Relaxed structures: ScHfZr6

One point defect at a time was put into ScHfZr6: Sc vacancy; Sc-on-Zr antisite (site 2 of 4); Hf vacancy. The perfect cell has 32 atoms. Its lattice was held, and the atoms relaxed.

A neutral Sc vacancy in ScHfZr6 (Amm2), 32-atom cell, relaxed in r2SCAN:
{"group": "Cmm2", "cell": {"a": 10.231, "b": 13.003, "c": 11.244}, "sites": [["Hf", "2a", 0, 0, 0.4991], ["Hf", "2b", 0, 0.5, 0.498], ["Hf", "4e", 0, 0.2512, 0.9971], ["Sc", "2b", 0, 0.5, 0.9992], ["Sc", "4e", 0, 0.2508, 0.4998], ["Zr", "4c", 0.25, 0.25, 0.3303], ["Zr", "4c", 0.25, 0.25, 0.834], ["Zr", "4d", 0.2476, 0, 0.8349], ["Zr", "4d", 0.2487, 0.5, 0.3341], ["Zr", "4e", 0, 0.1207, 0.2516], ["Zr", "4e", 0, 0.127, 0.7534], ["Zr", "4e", 0, 0.3746, 0.2468], ["Zr", "4e", 0, 0.3753, 0.7506], ["Zr", "8f", 0.2476, 0.1253, 0.0816], ["Zr", "8f", 0.2489, 0.1228, 0.5836]]}

A neutral Sc vacancy in ScHfZr6 (Amm2), 32-atom cell, relaxed in PBEsol:
{"group": "Cmm2", "cell": {"a": 10.123, "b": 12.785, "c": 11.061}, "sites": [["Hf", "2a", 0, 0, 0.4996], ["Hf", "2b", 0, 0.5, 0.4982], ["Hf", "4e", 0, 0.2504, 0.9978], ["Sc", "2b", 0, 0.5, 0.999], ["Sc", "4e", 0, 0.2506, 0.4999], ["Zr", "4c", 0.25, 0.25, 0.33], ["Zr", "4c", 0.25, 0.25, 0.834], ["Zr", "4d", 0.2474, 0, 0.8345], ["Zr", "4d", 0.2488, 0.5, 0.3339], ["Zr", "4e", 0, 0.1206, 0.2509], ["Zr", "4e", 0, 0.1266, 0.7537], ["Zr", "4e", 0, 0.3745, 0.2468], ["Zr", "4e", 0, 0.3752, 0.7507], ["Zr", "8f", 0.2478, 0.1252, 0.0816], ["Zr", "8f", 0.2489, 0.1231, 0.5838]]}

A neutral Sc-on-Zr antisite (site 2 of 4) in ScHfZr6 (Amm2), 32-atom cell, relaxed in r2SCAN:
{"group": "Cmm2", "cell": {"a": 10.231, "b": 13.003, "c": 11.244}, "sites": [["Hf", "4c", 0.25, 0.25, 0.9991], ["Hf", "4d", 0.2497, 0.5, 0.4996], ["Sc", "2b", 0, 0.5, 0.3339], ["Sc", "4c", 0.25, 0.25, 0.4997], ["Sc", "4d", 0.2496, 0, 0.9999], ["Zr", "2a", 0, 0, 0.3341], ["Zr", "2a", 0, 0, 0.832], ["Zr", "2b", 0, 0.5, 0.8318], ["Zr", "4e", 0, 0.123, 0.5826], ["Zr", "4e", 0, 0.1265, 0.0831], ["Zr", "4e", 0, 0.2493, 0.3321], ["Zr", "4e", 0, 0.2497, 0.8339], ["Zr", "4e", 0, 0.3741, 0.0816], ["Zr", "4e", 0, 0.3758, 0.5828], ["Zr", "8f", 0.2497, 0.3754, 0.25], ["Zr", "8f", 0.2498, 0.3745, 0.7504]]}

A neutral Sc-on-Zr antisite (site 2 of 4) in ScHfZr6 (Amm2), 32-atom cell, relaxed in PBEsol:
{"group": "Cmm2", "cell": {"a": 10.123, "b": 12.785, "c": 11.061}, "sites": [["Hf", "4c", 0.25, 0.25, 0.9994], ["Hf", "4d", 0.2495, 0.5, 0.5], ["Sc", "2b", 0, 0.5, 0.3338], ["Sc", "4c", 0.25, 0.25, 0.4996], ["Sc", "4d", 0.2498, 0, 0.9999], ["Zr", "2a", 0, 0, 0.3342], ["Zr", "2a", 0, 0, 0.832], ["Zr", "2b", 0, 0.5, 0.8318], ["Zr", "4e", 0, 0.1231, 0.5827], ["Zr", "4e", 0, 0.1262, 0.0833], ["Zr", "4e", 0, 0.2492, 0.3318], ["Zr", "4e", 0, 0.2495, 0.8338], ["Zr", "4e", 0, 0.3741, 0.0818], ["Zr", "4e", 0, 0.3755, 0.583], ["Zr", "8f", 0.2496, 0.3753, 0.2499], ["Zr", "8f", 0.2498, 0.3745, 0.7502]]}

A neutral Hf vacancy in ScHfZr6 (Amm2), 32-atom cell, relaxed in r2SCAN:
{"group": "Cmm2", "cell": {"a": 10.231, "b": 13.003, "c": 11.244}, "sites": [["Hf", "2b", 0, 0.5, 0.4978], ["Hf", "4e", 0, 0.2497, 0.9989], ["Sc", "2a", 0, 0, 0.0009], ["Sc", "2b", 0, 0.5, 0.9979], ["Sc", "4e", 0, 0.2477, 0.4964], ["Zr", "4c", 0.25, 0.25, 0.3321], ["Zr", "4c", 0.25, 0.25, 0.8343], ["Zr", "4d", 0.2475, 0, 0.3365], ["Zr", "4d", 0.2487, 0.5, 0.8325], ["Zr", "4e", 0, 0.1222, 0.753], ["Zr", "4e", 0, 0.1279, 0.2489], ["Zr", "4e", 0, 0.3735, 0.7476], ["Zr", "4e", 0, 0.3769, 0.2511], ["Zr", "8f", 0.2473, 0.3762, 0.5831], ["Zr", "8f", 0.2496, 0.1263, 0.0829]]}

A neutral Hf vacancy in ScHfZr6 (Amm2), 32-atom cell, relaxed in PBEsol:
{"group": "Cmm2", "cell": {"a": 10.123, "b": 12.785, "c": 11.061}, "sites": [["Hf", "2b", 0, 0.5, 0.4977], ["Hf", "4e", 0, 0.2495, 0.999], ["Sc", "2a", 0, 0, 0.0005], ["Sc", "2b", 0, 0.5, 0.9975], ["Sc", "4e", 0, 0.2466, 0.4968], ["Zr", "4c", 0.25, 0.25, 0.3324], ["Zr", "4c", 0.25, 0.25, 0.834], ["Zr", "4d", 0.2466, 0, 0.3366], ["Zr", "4d", 0.249, 0.5, 0.8326], ["Zr", "4e", 0, 0.1221, 0.7519], ["Zr", "4e", 0, 0.1277, 0.2485], ["Zr", "4e", 0, 0.3735, 0.7473], ["Zr", "4e", 0, 0.3771, 0.2511], ["Zr", "8f", 0.2475, 0.376, 0.5833], ["Zr", "8f", 0.2496, 0.126, 0.0834]]}
